Relaxed structures: InGaTe3

A uniaxial stress strained InGaTe3 along [100]. Positive strain is tensile. Indices refer to the conventional cell of the ordered crystal (Cmc21). The atoms and the rest of the lattice relaxed, so that the only stress is the imposed one.

InGaTe3 (Cmc21), relaxed in LDA (CP2K):
{"group": "Cmc2_1", "cell": {"a": 4.211, "b": 21.305, "c": 6.891}, "sites": [["Ga", "4a", 0, 0.3834, 0.9392], ["In", "4a", 0, 0.1631, 0.0029], ["Te", "4a", 0, 0.0578, 0.2899], ["Te", "4a", 0, 0.2762, 0.7486], ["Te", "4a", 0, 0.4038, 0.3081]]}

InGaTe3 (Cmc21), +1.5% uniaxial strain along [100], relaxed in r2SCAN+D3(BJ) (our DFT code):
{"group": "Cmc2_1", "cell": {"a": 4.297, "b": 21.702, "c": 6.943}, "sites": [["Ga", "4a", 0, 0.3817, 0.9389], ["In", "4a", 0, 0.1643, 0.0021], ["Te", "4a", 0, 0.0617, 0.2915], ["Te", "4a", 0, 0.276, 0.7499], ["Te", "4a", 0, 0.4005, 0.3065]]}

InGaTe3 (Cmc21), +1.5% uniaxial strain along [100], relaxed in rVV10 (our DFT code):
{"group": "Cmc2_1", "cell": {"a": 4.408, "b": 21.562, "c": 7.071}, "sites": [["Ga", "4a", 0, 0.386, 0.5603], ["In", "4a", 0, 0.1628, 0.5001], ["Te", "4a", 0, 0.0562, 0.21], ["Te", "4a", 0, 0.277, 0.7497], ["Te", "4a", 0, 0.4049, 0.1911]]}

InGaTe3 (Cmc21), +1.5% uniaxial strain along [100], relaxed in r2SCAN+rVV10 (our DFT code):
{"group": "Cmc2_1", "cell": {"a": 4.297, "b": 21.672, "c": 6.942}, "sites": [["Ga", "4a", 0, 0.3819, 0.9389], ["In", "4a", 0, 0.1642, 0.0022], ["Te", "4a", 0, 0.0613, 0.2914], ["Te", "4a", 0, 0.2758, 0.7496], ["Te", "4a", 0, 0.4007, 0.3067]]}

InGaTe3 (Cmc21), +1.5% uniaxial strain along [100], relaxed in HSE06+D3(BJ) (our DFT code):
{"group": "Cmc2_1", "cell": {"a": 4.251, "b": 20.915, "c": 6.836}, "sites": [["Ga", "4a", 0, 0.3845, 0.939], ["In", "4a", 0, 0.1626, 0.0021], ["Te", "4a", 0, 0.0568, 0.2905], ["Te", "4a", 0, 0.2756, 0.7481], ["Te", "4a", 0, 0.4044, 0.3092]]}

InGaTe3 (Cmc21), +3% uniaxial strain along [100], relaxed in r2SCAN+D3(BJ) (our DFT code):
{"group": "Cmc2_1", "cell": {"a": 4.36, "b": 21.53, "c": 6.924}, "sites": [["Ga", "4a", 0, 0.3824, 0.9392], ["In", "4a", 0, 0.1642, 0.001], ["Te", "4a", 0, 0.0616, 0.292], ["Te", "4a", 0, 0.2759, 0.7488], ["Te", "4a", 0, 0.4008, 0.3078]]}

InGaTe3 (Cmc21), +3% uniaxial strain along [100], relaxed in rVV10 (our DFT code):
{"group": "Cmc2_1", "cell": {"a": 4.473, "b": 21.388, "c": 7.05}, "sites": [["Ga", "4a", 0, 0.3867, 0.9399], ["In", "4a", 0, 0.1627, 0.999], ["Te", "4a", 0, 0.056, 0.2905], ["Te", "4a", 0, 0.277, 0.7492], ["Te", "4a", 0, 0.4053, 0.3103]]}

InGaTe3 (Cmc21), +3% uniaxial strain along [100], relaxed in r2SCAN+rVV10 (our DFT code):
{"group": "Cmc2_1", "cell": {"a": 4.36, "b": 21.498, "c": 6.922}, "sites": [["Ga", "4a", 0, 0.3825, 0.9392], ["In", "4a", 0, 0.1641, 0.0011], ["Te", "4a", 0, 0.0612, 0.2918], ["Te", "4a", 0, 0.2759, 0.7486], ["Te", "4a", 0, 0.4012, 0.3081]]}

InGaTe3 (Cmc21), +3% uniaxial strain along [100], relaxed in HSE06+D3(BJ) (our DFT code):
{"group": "Cmc2_1", "cell": {"a": 4.314, "b": 20.76, "c": 6.815}, "sites": [["Ga", "4a", 0, 0.3852, 0.9393], ["In", "4a", 0, 0.1625, 0.0008], ["Te", "4a", 0, 0.0567, 0.291], ["Te", "4a", 0, 0.2756, 0.7468], ["Te", "4a", 0, 0.4048, 0.3108]]}

InGaTe3 (Cmc21), +4.5% uniaxial strain along [100], relaxed in r2SCAN+D3(BJ) (our DFT code):
{"group": "Cmc2_1", "cell": {"a": 4.424, "b": 21.35, "c": 6.904}, "sites": [["Ga", "4a", 0, 0.383, 0.9396], ["In", "4a", 0, 0.164, 0.9999], ["Te", "4a", 0, 0.0615, 0.2924], ["Te", "4a", 0, 0.2759, 0.7477], ["Te", "4a", 0, 0.4013, 0.3092]]}

InGaTe3 (Cmc21), +4.5% uniaxial strain along [100], relaxed in rVV10 (our DFT code):
{"group": "Cmc2_1", "cell": {"a": 4.538, "b": 21.21, "c": 7.029}, "sites": [["Ga", "4a", 0, 0.3873, 0.9402], ["In", "4a", 0, 0.1625, 0.9981], ["Te", "4a", 0, 0.0559, 0.2911], ["Te", "4a", 0, 0.277, 0.7478], ["Te", "4a", 0, 0.4058, 0.3116]]}

InGaTe3 (Cmc21), +4.5% uniaxial strain along [100], relaxed in r2SCAN+rVV10 (our DFT code):
{"group": "Cmc2_1", "cell": {"a": 4.424, "b": 21.32, "c": 6.902}, "sites": [["Ga", "4a", 0, 0.3831, 0.9396], ["In", "4a", 0, 0.1639, 0.9999], ["Te", "4a", 0, 0.0612, 0.2924], ["Te", "4a", 0, 0.2758, 0.7474], ["Te", "4a", 0, 0.4017, 0.3095]]}

InGaTe3 (Cmc21), +4.5% uniaxial strain along [100], relaxed in HSE06+D3(BJ) (our DFT code):
{"group": "Cmc2_1", "cell": {"a": 4.377, "b": 20.589, "c": 6.794}, "sites": [["Ga", "4a", 0, 0.3859, 0.5606], ["In", "4a", 0, 0.1623, 0.5001], ["Te", "4a", 0, 0.0566, 0.2084], ["Te", "4a", 0, 0.2757, 0.7544], ["Te", "4a", 0, 0.4052, 0.1878]]}

InGaTe3 (Cmc21), +4.5% uniaxial strain along [100], relaxed in LDA (CP2K):
{"group": "Cmc2_1", "cell": {"a": 4.4, "b": 20.721, "c": 6.829}, "sites": [["Ga", "4a", 0, 0.387, 0.9393], ["In", "4a", 0, 0.1628, 0.0003], ["Te", "4a", 0, 0.0558, 0.2906], ["Te", "4a", 0, 0.2771, 0.7459], ["Te", "4a", 0, 0.4053, 0.3127]]}

InGaTe3 (Cmc21), +4.5% uniaxial strain along [100], other dimensions held, relaxed in r2SCAN+D3(BJ) (our DFT code):
{"group": "Cmc2_1", "cell": {"a": 4.424, "b": 21.865, "c": 6.962}, "sites": [["Ga", "4a", 0, 0.3803, 0.9398], ["In", "4a", 0, 0.1655, 0], ["Te", "4a", 0, 0.0653, 0.2927], ["Te", "4a", 0, 0.2757, 0.7485], ["Te", "4a", 0, 0.3983, 0.3077]]}

InGaTe3 (Cmc21), +4.5% uniaxial strain along [100], other dimensions held, relaxed in rVV10 (our DFT code):
{"group": "Cmc2_1", "cell": {"a": 4.538, "b": 21.755, "c": 7.088}, "sites": [["Ga", "4a", 0, 0.3852, 0.9404], ["In", "4a", 0, 0.1637, 0.998], ["Te", "4a", 0, 0.0592, 0.2906], ["Te", "4a", 0, 0.2771, 0.7497], ["Te", "4a", 0, 0.4032, 0.3102]]}

InGaTe3 (Cmc21), +4.5% uniaxial strain along [100], other dimensions held, relaxed in r2SCAN+rVV10 (our DFT code):
{"group": "Cmc2_1", "cell": {"a": 4.424, "b": 21.837, "c": 6.962}, "sites": [["Ga", "4a", 0, 0.3804, 0.9399], ["In", "4a", 0, 0.1653, 0.0001], ["Te", "4a", 0, 0.065, 0.2926], ["Te", "4a", 0, 0.2756, 0.7482], ["Te", "4a", 0, 0.3987, 0.308]]}

InGaTe3 (Cmc21), +4.5% uniaxial strain along [100], other dimensions held, relaxed in HSE06+D3(BJ) (our DFT code):
{"group": "Cmc2_1", "cell": {"a": 4.377, "b": 21.083, "c": 6.856}, "sites": [["Ga", "4a", 0, 0.3838, 0.5603], ["In", "4a", 0, 0.1636, 0.4999], ["Te", "4a", 0, 0.0599, 0.2087], ["Te", "4a", 0, 0.2759, 0.7529], ["Te", "4a", 0, 0.4025, 0.1893]]}
